Crystal record: HoCoGa3 (Pm-3m)

The starting structure is that of TbOsGa3 (Pm-3m), with Tb replaced by Ho, and Os replaced by Co.

VASP relaxed the atoms and the lattice in PBE, with PBE PAW potentials (Co, Ga_d, Ho_3), a 520 eV cutoff, Gaussian smearing of 0.1 eV and 4×4×4 k-points along the computed cell's own vectors. The spins are collinear and spin–orbit coupling is left out, so no moment has an orbital part. An atom's moment is the part within a sphere round it, so the atoms' moments needn't add up to the cell's. In a test, a search of spin orders like the one below ended with antiparallel spins for three in four known antiferromagnets, and with parallel ones for seven in eight ferromagnets.

Computing times, on virtual CPUs of a shared server
Method | k-points | Work | Runs | Total CPU time
PBE (VASP) | 4×4×4 | 1 cell of 15 atoms, relaxed | 3 | 52 min
A total includes any relaxation, mostly from another method's geometry, and further runs for band edges, spin states, other properties or references, whose cells and meshes can differ.

The 4f electrons of Ho are frozen in the core, as in Ho³⁺, so no computed moment includes theirs. By Hund's rules the free ion has 10 μB, from spin and orbit together, and a crystal's field can lower that. The PBE formation energy is against the pure elements, each relaxed by the same method, and has no fitted corrections. In a test on known compounds, such values lay typically 0.05 eV per atom from measured enthalpies, and over 0.18 in one case of ten. It doesn't show whether the crystal is stable against other compounds.

The crystal is cubic, Pm-3m (No. 221), with a = 6.306 Å. These and the sites are of the conventional cell, and the computed one has 15 atoms.

Element | Site | Position | Spin moment in PBE, without the 4f electrons of Ho (μB)
Co | 3c | 0, 1/2, 1/2 | 0.13
Ga | 1a | 0, 0, 0 | 0.00
Ga | 8g | 0.2903, 0.2903, 0.2903 | 0.00
Ho | 3d | 0, 0, 1/2 | 0.00

Net spin moment of the 15-atom cell, without the 4f electrons of Ho: PBE gives 0.39 μB
Formation energy: PBE gives −0.486 eV/atom
Volume: PBE gives 16.72 Å³ per atom

In PBE the state given has parallel spins, and no gap or one of under 0.1 eV. Its spins started with sizes of 2.5 μB on Co. The crystal was first relaxed from a start with parallel spins, and one other pattern of signs was then tried at that geometry. The first state is the one given. The other had no atom with a moment of 0.1 μB or more, with a net moment of 0.24 μB for this cell, and lay within 1 meV per atom of Co of it, above or below. So small a difference leaves the true order open. The relaxation kept the symmetry of the atoms and their starting spins. Any distortions of under 0.02 Å were then averaged out.